Relaxed structures: MnFe3PdNi3

A uniaxial stress strained MnFe3PdNi3 along [110]. Positive strain is tensile. The atoms and the rest of the lattice relaxed, so that the only stress is the imposed one.

MnFe3PdNi3 (P4mm), -1% uniaxial strain along [110], spin-polarized, relaxed in PBE (VASP):
{"group": "Cmm2", "cell": {"a": 3.668, "b": 3.719, "c": 14.311}, "sites": [["Fe", "2a", 0, 0, 0.5143], ["Fe", "2a", 0, 0, 0.7544], ["Fe", "2a", 0, 0, 0.9948], ["Mn", "2a", 0, 0, 0.2362], ["Ni", "2b", 0, 0.5, 0.1142], ["Ni", "2b", 0, 0.5, 0.6338], ["Ni", "2b", 0, 0.5, 0.8749], ["Pd", "2b", 0, 0.5, 0.3774]]}

MnFe3PdNi3 (P4mm), -0.5% uniaxial strain along [110], spin-polarized, relaxed in PBE (VASP):
{"group": "Cmm2", "cell": {"a": 3.686, "b": 3.712, "c": 14.285}, "sites": [["Fe", "2a", 0, 0, 0.5143], ["Fe", "2a", 0, 0, 0.7544], ["Fe", "2a", 0, 0, 0.9947], ["Mn", "2a", 0, 0, 0.2362], ["Ni", "2b", 0, 0.5, 0.1141], ["Ni", "2b", 0, 0.5, 0.6339], ["Ni", "2b", 0, 0.5, 0.8749], ["Pd", "2b", 0, 0.5, 0.3775]]}

MnFe3PdNi3 (P4mm), +0.5% uniaxial strain along [110], spin-polarized, relaxed in PBE (VASP):
{"group": "Cmm2", "cell": {"a": 3.697, "b": 3.723, "c": 14.236}, "sites": [["Fe", "2a", 0, 0, 0.0053], ["Fe", "2a", 0, 0, 0.2455], ["Fe", "2a", 0, 0, 0.4857], ["Mn", "2a", 0, 0, 0.7638], ["Ni", "2b", 0, 0.5, 0.1251], ["Ni", "2b", 0, 0.5, 0.3661], ["Ni", "2b", 0, 0.5, 0.886], ["Pd", "2b", 0, 0.5, 0.6225]]}

MnFe3PdNi3 (P4mm), +1% uniaxial strain along [110], spin-polarized, relaxed in PBE (VASP):
{"group": "Cmm2", "cell": {"a": 3.69, "b": 3.742, "c": 14.213}, "sites": [["Fe", "2a", 0, 0, 0.0053], ["Fe", "2a", 0, 0, 0.2455], ["Fe", "2a", 0, 0, 0.4856], ["Mn", "2a", 0, 0, 0.7638], ["Ni", "2b", 0, 0.5, 0.1251], ["Ni", "2b", 0, 0.5, 0.3661], ["Ni", "2b", 0, 0.5, 0.886], ["Pd", "2b", 0, 0.5, 0.6225]]}

MnFe3PdNi3 (P4mm), +1% uniaxial strain along [110], other dimensions held, spin-polarized, relaxed in PBE (VASP):
{"group": "Cmm2", "cell": {"a": 3.705, "b": 3.742, "c": 14.26}, "sites": [["Fe", "2a", 0, 0, 0.0053], ["Fe", "2a", 0, 0, 0.2455], ["Fe", "2a", 0, 0, 0.4856], ["Mn", "2a", 0, 0, 0.7639], ["Ni", "2b", 0, 0.5, 0.125], ["Ni", "2b", 0, 0.5, 0.3661], ["Ni", "2b", 0, 0.5, 0.8861], ["Pd", "2b", 0, 0.5, 0.6225]]}
